Relaxed structures: La8AgAuAl2

Shear strain was applied to La8AgAuAl2 between [100] and [001]. The strain is the decrease of the right angle between them, in hundredths of a radian. Indices refer to the conventional cell of the ordered crystal (I4/mmm). On the tetragonal axes of the simpler crystal in which Au and Ag aren't told apart, [001] is of the type <001> and [100] is of the type <110>. Only the atoms relaxed in the strained cells.

La8AgAuAl2 (I4/mmm), relaxed in r2SCAN+SOC (our DFT code):
{"group": "I4/mmm", "cell": {"a": 5.509, "c": 23.734}, "sites": [["Ag", "2b", 0, 0, 0.5], ["Al", "4d", 0, 0.5, 0.25], ["Au", "2a", 0, 0, 0], ["La", "4e", 0, 0, 0.1852], ["La", "4e", 0, 0, 0.3329], ["La", "8g", 0, 0.5, 0.074]]}

La8AgAuAl2 (I4/mmm), relaxed in TM (VASP):
{"group": "I4/mmm", "cell": {"a": 5.463, "c": 23.283}, "sites": [["Ag", "2b", 0, 0, 0.5], ["Al", "4d", 0, 0.5, 0.25], ["Au", "2a", 0, 0, 0], ["La", "4e", 0, 0, 0.184], ["La", "4e", 0, 0, 0.3318], ["La", "8g", 0, 0.5, 0.0746]]}

La8AgAuAl2 (I4/mmm), relaxed in vdW-DF-C09 (SIESTA):
{"group": "I4/mmm", "cell": {"a": 5.429, "c": 23.147}, "sites": [["Ag", "2b", 0, 0, 0.5], ["Al", "4d", 0, 0.5, 0.25], ["Au", "2a", 0, 0, 0], ["La", "4e", 0, 0, 0.1812], ["La", "4e", 0, 0, 0.3311], ["La", "8g", 0, 0.5, 0.0747]]}

La8AgAuAl2 (I4/mmm), +1.5% shear strain between [100] and [001], relaxed in r2SCAN (our DFT code):
{"group": "C2/m", "cell": {"a": 24.268, "b": 5.513, "c": 5.513, "beta": 102.27}, "sites": [["Ag", "2d", 0, 0.5, 0.5], ["Al", "4i", 0.25, 0, 0.7502], ["Au", "2a", 0, 0, 0], ["La", "4i", 0.0742, 0.5, 0.0736], ["La", "4i", 0.0742, 0, 0.5753], ["La", "4i", 0.1669, 0.5, 0.6694], ["La", "4i", 0.1855, 0, 0.1883]]}

La8AgAuAl2 (I4/mmm), +1.5% shear strain between [100] and [001], relaxed in PBEsol (our DFT code):
{"group": "C2/m", "cell": {"a": 23.359, "b": 5.434, "c": 5.434, "beta": 102.59}, "sites": [["Ag", "2d", 0, 0.5, 0.5], ["Al", "4i", 0.25, 0, 0.7512], ["Au", "2a", 0, 0, 0], ["La", "4i", 0.0753, 0.5, 0.0741], ["La", "4i", 0.0754, 0, 0.5759], ["La", "4i", 0.1674, 0.5, 0.6699], ["La", "4i", 0.1826, 0, 0.1864]]}

La8AgAuAl2 (I4/mmm), +1.5% shear strain between [100] and [001], relaxed in HSE06 (our DFT code):
{"group": "C2/m", "cell": {"a": 25.018, "b": 5.494, "c": 5.494, "beta": 101.82}, "sites": [["Ag", "2d", 0, 0.5, 0.5], ["Al", "4i", 0.25, 0, 0.7495], ["Au", "2a", 0, 0, 0], ["La", "4i", 0.0731, 0.5, 0.0728], ["La", "4i", 0.0731, 0, 0.5743], ["La", "4i", 0.168, 0.5, 0.6704], ["La", "4i", 0.1866, 0, 0.1887]]}

La8AgAuAl2 (I4/mmm), +3% shear strain between [100] and [001], relaxed in r2SCAN (our DFT code):
{"group": "C2/m", "cell": {"a": 24.189, "b": 5.513, "c": 5.514, "beta": 101.45}, "sites": [["Ag", "2d", 0, 0.5, 0.5], ["Al", "4i", 0.25, 0, 0.7505], ["Au", "2a", 0, 0, 0], ["La", "4i", 0.0742, 0.5, 0.073], ["La", "4i", 0.0743, 0, 0.5764], ["La", "4i", 0.1669, 0.5, 0.6718], ["La", "4i", 0.1855, 0, 0.1911]]}

La8AgAuAl2 (I4/mmm), +3% shear strain between [100] and [001], relaxed in PBEsol (our DFT code):
{"group": "C2/m", "cell": {"a": 23.281, "b": 5.434, "c": 5.435, "beta": 101.77}, "sites": [["Ag", "2d", 0, 0.5, 0.5], ["Al", "4i", 0.25, 0, 0.7525], ["Au", "2a", 0, 0, 0], ["La", "4i", 0.0753, 0.5, 0.0729], ["La", "4i", 0.0754, 0, 0.5764], ["La", "4i", 0.1675, 0.5, 0.6721], ["La", "4i", 0.1825, 0, 0.1902]]}

La8AgAuAl2 (I4/mmm), +3% shear strain between [100] and [001], relaxed in HSE06 (our DFT code):
{"group": "C2/m", "cell": {"a": 24.939, "b": 5.494, "c": 5.494, "beta": 101.0}, "sites": [["Ag", "2d", 0, 0.5, 0.5], ["Al", "4i", 0.2499, 0, 0.7489], ["Au", "2a", 0, 0, 0], ["La", "4i", 0.0731, 0.5, 0.0725], ["La", "4i", 0.0732, 0, 0.5755], ["La", "4i", 0.168, 0.5, 0.6729], ["La", "4i", 0.1866, 0, 0.1907]]}

La8AgAuAl2 (I4/mmm), +4.5% shear strain between [100] and [001], relaxed in r2SCAN (our DFT code):
{"group": "C2/m", "cell": {"a": 24.111, "b": 5.513, "c": 5.515, "beta": 100.63}, "sites": [["Ag", "2d", 0, 0.5, 0.5], ["Al", "4i", 0.2499, 0, 0.7509], ["Au", "2a", 0, 0, 0], ["La", "4i", 0.0741, 0.5, 0.0724], ["La", "4i", 0.0743, 0, 0.5775], ["La", "4i", 0.167, 0.5, 0.6741], ["La", "4i", 0.1854, 0, 0.194]]}

La8AgAuAl2 (I4/mmm), +4.5% shear strain between [100] and [001], relaxed in PBEsol (our DFT code):
{"group": "C2/m", "cell": {"a": 23.204, "b": 5.434, "c": 5.435, "beta": 100.95}, "sites": [["Ag", "2d", 0, 0.5, 0.5], ["Al", "4i", 0.25, 0, 0.7539], ["Au", "2a", 0, 0, 0], ["La", "4i", 0.0753, 0.5, 0.0717], ["La", "4i", 0.0756, 0, 0.577], ["La", "4i", 0.1675, 0.5, 0.6742], ["La", "4i", 0.1824, 0, 0.194]]}

La8AgAuAl2 (I4/mmm), +4.5% shear strain between [100] and [001], relaxed in r2SCAN+SOC (our DFT code):
{"group": "C2/m", "cell": {"a": 24.121, "b": 5.51, "c": 5.511, "beta": 100.61}, "sites": [["Ag", "2d", 0, 0.5, 0.5], ["Al", "4i", 0.2499, 0, 0.751], ["Au", "2a", 0, 0, 0], ["La", "4i", 0.0739, 0.5, 0.0724], ["La", "4i", 0.0742, 0, 0.5778], ["La", "4i", 0.1672, 0.5, 0.6744], ["La", "4i", 0.185, 0, 0.1938]]}

La8AgAuAl2 (I4/mmm), +4.5% shear strain between [100] and [001], relaxed in TM (VASP):
{"group": "C2/m", "cell": {"a": 23.689, "b": 5.463, "c": 5.464, "beta": 100.74}, "sites": [["Ag", "2d", 0, 0.5, 0.5], ["Al", "4i", 0.2499, 0, 0.7513], ["Au", "2a", 0, 0, 0], ["La", "4i", 0.0746, 0.5, 0.0718], ["La", "4i", 0.0748, 0, 0.5763], ["La", "4i", 0.1683, 0.5, 0.675], ["La", "4i", 0.1838, 0, 0.1925]]}

La8AgAuAl2 (I4/mmm), +4.5% shear strain between [100] and [001], relaxed in HSE06 (our DFT code):
{"group": "C2/m", "cell": {"a": 24.861, "b": 5.494, "c": 5.495, "beta": 100.17}, "sites": [["Ag", "2d", 0, 0.5, 0.5], ["Al", "4i", 0.2499, 0, 0.7478], ["Au", "2a", 0, 0, 0], ["La", "4i", 0.0731, 0.5, 0.0722], ["La", "4i", 0.0732, 0, 0.5766], ["La", "4i", 0.1681, 0.5, 0.6756], ["La", "4i", 0.1866, 0, 0.1922]]}

La8AgAuAl2 (I4/mmm), +4.5% shear strain between [100] and [001], relaxed in vdW-DF-C09 (SIESTA):
{"group": "C2/m", "cell": {"a": 23.548, "b": 5.429, "c": 5.43, "beta": 100.74}, "sites": [["Ag", "2d", 0, 0.5, 0.5], ["Al", "4i", 0.25, 0, 0.7518], ["Au", "2a", 0, 0, 0], ["La", "4i", 0.0747, 0.5, 0.0731], ["La", "4i", 0.0747, 0, 0.5755], ["La", "4i", 0.1691, 0.5, 0.6743], ["La", "4i", 0.1808, 0, 0.1888]]}
